Relaxed structures: La2O3

Films of La2O3 with (0001) faces were cut to different thicknesses. Each has the bulk's composition, and bare surfaces. The in-plane lattice was held at the bulk's, and all atoms relaxed.

La2O3 (P-3m1), relaxed in PBE+D3 (Quantum ESPRESSO):
{"group": "P-3m1", "cell": {"a": 3.919, "c": 6.102}, "sites": [["La", "2d", "1/3", "2/3", 0.246], ["O", "1a", 0, 0, 0], ["O", "2d", "1/3", "2/3", 0.6458]]}

La2O3 (P-3m1), relaxed in TPSS (VASP):
{"group": "P-3m1", "cell": {"a": 3.942, "c": 6.092}, "sites": [["La", "2d", "1/3", "2/3", 0.2452], ["O", "1a", 0, 0, 0], ["O", "2d", "1/3", "2/3", 0.647]]}

The (0001) surface of La2O3 (P-3m1), 6.2 Å film, relaxed in r2SCAN (VASP):
5
Lattice="3.9307 0 0 -1.9654 3.4041 0 0 0 17.3927" pbc="T T F"
O 0 2.269 6.586
La 1.965 1.135 7.193
O 0 0 8.696
La 0 2.269 10.199
O 1.965 1.135 10.807

The (0001) surface of La2O3 (P-3m1), 6.2 Å film, relaxed in PBE+D3 (Quantum ESPRESSO):
5
Lattice="3.9199 0 0 -1.96 3.3948 0 0 0 17.3927" pbc="T T F"
O 0 2.263 6.546
La 1.96 1.132 7.171
O 0 0 8.696
La 0 2.263 10.222
O 1.96 1.132 10.847

The (0001) surface of La2O3 (P-3m1), 6.2 Å film, relaxed in TPSS (VASP):
5
Lattice="3.9408 0 0 -1.9704 3.4129 0 0 0 17.3927" pbc="T T F"
O 0 2.275 6.605
La 1.97 1.138 7.212
O 0 0 8.696
La 0 2.275 10.181
O 1.97 1.138 10.788
